Relaxed structures: V4CrMn

One point defect at a time was put into V4CrMn: V vacancy (next to 1 Cr, 4 Mn and 9 V); Mn-on-V antisite (next to 1 Cr, 4 Mn and 9 V); Cr-on-V antisite (next to 4 Cr, 1 Mn and 9 V). The perfect cell has 24 atoms. Its lattice was held, and the atoms relaxed.

V4CrMn (P4/mmm), relaxed in PBEsol:
{"group": "P4/mmm", "cell": {"a": 2.875, "c": 8.758}, "sites": [["Cr", "1a", 0, 0, 0], ["Mn", "1d", 0.5, 0.5, 0.5], ["V", "2g", 0, 0, 0.3402], ["V", "2h", 0.5, 0.5, 0.1621]]}

V4CrMn (P4/mmm), relaxed in r2SCAN+rVV10:
{"group": "P4/mmm", "cell": {"a": 2.884, "c": 8.823}, "sites": [["Cr", "1a", 0, 0, 0], ["Mn", "1d", 0.5, 0.5, 0.5], ["V", "2g", 0, 0, 0.3413], ["V", "2h", 0.5, 0.5, 0.1612]]}

A neutral V vacancy (next to 1 Cr, 4 Mn and 9 V) in V4CrMn (P4/mmm), 24-atom cell, relaxed in r2SCAN:
{"group": "I4mm", "cell": {"a": 5.782, "c": 17.691}, "sites": [["Cr", "2a", 0, 0, 0.4984], ["Cr", "2a", 0, 0, 0.9987], ["Cr", "4b", 0, 0.5, 0.0021], ["Mn", "8c", 0.2482, 0.2482, 0.7497], ["V", "2a", 0, 0, 0.3248], ["V", "2a", 0, 0, 0.6686], ["V", "2a", 0, 0, 0.8278], ["V", "4b", 0, 0.5, 0.1736], ["V", "4b", 0, 0.5, 0.3289], ["V", "8c", 0.2442, 0.2442, 0.0816], ["V", "8c", 0.248, 0.248, 0.4193]]}

A neutral V vacancy (next to 1 Cr, 4 Mn and 9 V) in V4CrMn (P4/mmm), 24-atom cell, relaxed in PBEsol:
{"group": "I4mm", "cell": {"a": 5.749, "c": 17.516}, "sites": [["Cr", "2a", 0, 0, 0.4989], ["Cr", "2a", 0, 0, 0.9986], ["Cr", "4b", 0, 0.5, 0.0019], ["Mn", "8c", 0.2489, 0.2489, 0.7494], ["V", "2a", 0, 0, 0.3255], ["V", "2a", 0, 0, 0.6685], ["V", "2a", 0, 0, 0.8284], ["V", "4b", 0, 0.5, 0.1726], ["V", "4b", 0, 0.5, 0.3297], ["V", "8c", 0.2447, 0.2447, 0.0823], ["V", "8c", 0.2484, 0.2484, 0.4187]]}

A neutral V vacancy (next to 1 Cr, 4 Mn and 9 V) in V4CrMn (P4/mmm), 24-atom cell, relaxed in r2SCAN+rVV10:
{"group": "I4mm", "cell": {"a": 5.768, "c": 17.646}, "sites": [["Cr", "2a", 0, 0, 0.4985], ["Cr", "2a", 0, 0, 0.9987], ["Cr", "4b", 0, 0.5, 0.0021], ["Mn", "8c", 0.2484, 0.2484, 0.7496], ["V", "2a", 0, 0, 0.3248], ["V", "2a", 0, 0, 0.6686], ["V", "2a", 0, 0, 0.8279], ["V", "4b", 0, 0.5, 0.1735], ["V", "4b", 0, 0.5, 0.329], ["V", "8c", 0.2441, 0.2441, 0.0818], ["V", "8c", 0.2481, 0.2481, 0.4192]]}

A neutral Mn-on-V antisite (next to 1 Cr, 4 Mn and 9 V) in V4CrMn (P4/mmm), 24-atom cell, relaxed in r2SCAN:
{"group": "I4mm", "cell": {"a": 5.782, "c": 17.691}, "sites": [["Cr", "2a", 0, 0, 0], ["Cr", "2a", 0, 0, 0.5006], ["Cr", "4b", 0, 0.5, 0.001], ["Mn", "2a", 0, 0, 0.1667], ["Mn", "8c", 0.2489, 0.2489, 0.2489], ["V", "2a", 0, 0, 0.3278], ["V", "2a", 0, 0, 0.6707], ["V", "2a", 0, 0, 0.8301], ["V", "4b", 0, 0.5, 0.1715], ["V", "4b", 0, 0.5, 0.3294], ["V", "8c", 0.2477, 0.2477, 0.0819], ["V", "8c", 0.2496, 0.2496, 0.4193]]}

A neutral Mn-on-V antisite (next to 1 Cr, 4 Mn and 9 V) in V4CrMn (P4/mmm), 24-atom cell, relaxed in PBEsol:
{"group": "I4mm", "cell": {"a": 5.749, "c": 17.516}, "sites": [["Cr", "2a", 0, 0, 0.0003], ["Cr", "2a", 0, 0, 0.5004], ["Cr", "4b", 0, 0.5, 0.0008], ["Mn", "2a", 0, 0, 0.1666], ["Mn", "8c", 0.2492, 0.2492, 0.2491], ["V", "2a", 0, 0, 0.3283], ["V", "2a", 0, 0, 0.67], ["V", "2a", 0, 0, 0.8308], ["V", "4b", 0, 0.5, 0.1707], ["V", "4b", 0, 0.5, 0.3301], ["V", "8c", 0.248, 0.248, 0.0822], ["V", "8c", 0.2496, 0.2496, 0.4188]]}

A neutral Mn-on-V antisite (next to 1 Cr, 4 Mn and 9 V) in V4CrMn (P4/mmm), 24-atom cell, relaxed in r2SCAN+rVV10:
{"group": "I4mm", "cell": {"a": 5.768, "c": 17.646}, "sites": [["Cr", "2a", 0, 0, 0], ["Cr", "2a", 0, 0, 0.5006], ["Cr", "4b", 0, 0.5, 0.001], ["Mn", "2a", 0, 0, 0.1668], ["Mn", "8c", 0.2489, 0.2489, 0.2489], ["V", "2a", 0, 0, 0.3279], ["V", "2a", 0, 0, 0.6706], ["V", "2a", 0, 0, 0.8301], ["V", "4b", 0, 0.5, 0.1714], ["V", "4b", 0, 0.5, 0.3295], ["V", "8c", 0.2477, 0.2477, 0.0819], ["V", "8c", 0.2496, 0.2496, 0.4192]]}

A neutral Cr-on-V antisite (next to 4 Cr, 1 Mn and 9 V) in V4CrMn (P4/mmm), 24-atom cell, relaxed in r2SCAN:
{"group": "I4mm", "cell": {"a": 5.782, "c": 17.691}, "sites": [["Cr", "2a", 0, 0, 0.3315], ["Cr", "8c", 0.2481, 0.2481, 0.2511], ["Mn", "2a", 0, 0, 0.4997], ["Mn", "2a", 0, 0, 0.9996], ["Mn", "4b", 0, 0.5, 0.4995], ["V", "2a", 0, 0, 0.1696], ["V", "2a", 0, 0, 0.6692], ["V", "2a", 0, 0, 0.8304], ["V", "4b", 0, 0.5, 0.1697], ["V", "4b", 0, 0.5, 0.3306], ["V", "8c", 0.2486, 0.2486, 0.4198], ["V", "8c", 0.2498, 0.2498, 0.0792]]}

A neutral Cr-on-V antisite (next to 4 Cr, 1 Mn and 9 V) in V4CrMn (P4/mmm), 24-atom cell, relaxed in PBEsol:
{"group": "I4mm", "cell": {"a": 5.749, "c": 17.516}, "sites": [["Cr", "2a", 0, 0, 0.3318], ["Cr", "8c", 0.2484, 0.2484, 0.251], ["Mn", "2a", 0, 0, 0.4997], ["Mn", "2a", 0, 0, 0.9997], ["Mn", "4b", 0, 0.5, 0.4996], ["V", "2a", 0, 0, 0.1693], ["V", "2a", 0, 0, 0.6687], ["V", "2a", 0, 0, 0.831], ["V", "4b", 0, 0.5, 0.1691], ["V", "4b", 0, 0.5, 0.3311], ["V", "8c", 0.2487, 0.2487, 0.4193], ["V", "8c", 0.2498, 0.2498, 0.0798]]}

A neutral Cr-on-V antisite (next to 4 Cr, 1 Mn and 9 V) in V4CrMn (P4/mmm), 24-atom cell, relaxed in r2SCAN+rVV10:
{"group": "I4mm", "cell": {"a": 5.768, "c": 17.646}, "sites": [["Cr", "2a", 0, 0, 0.3315], ["Cr", "8c", 0.2481, 0.2481, 0.2511], ["Mn", "2a", 0, 0, 0.4997], ["Mn", "2a", 0, 0, 0.9996], ["Mn", "4b", 0, 0.5, 0.4995], ["V", "2a", 0, 0, 0.1696], ["V", "2a", 0, 0, 0.6691], ["V", "2a", 0, 0, 0.8305], ["V", "4b", 0, 0.5, 0.1696], ["V", "4b", 0, 0.5, 0.3307], ["V", "8c", 0.2486, 0.2486, 0.4197], ["V", "8c", 0.2498, 0.2498, 0.0792]]}
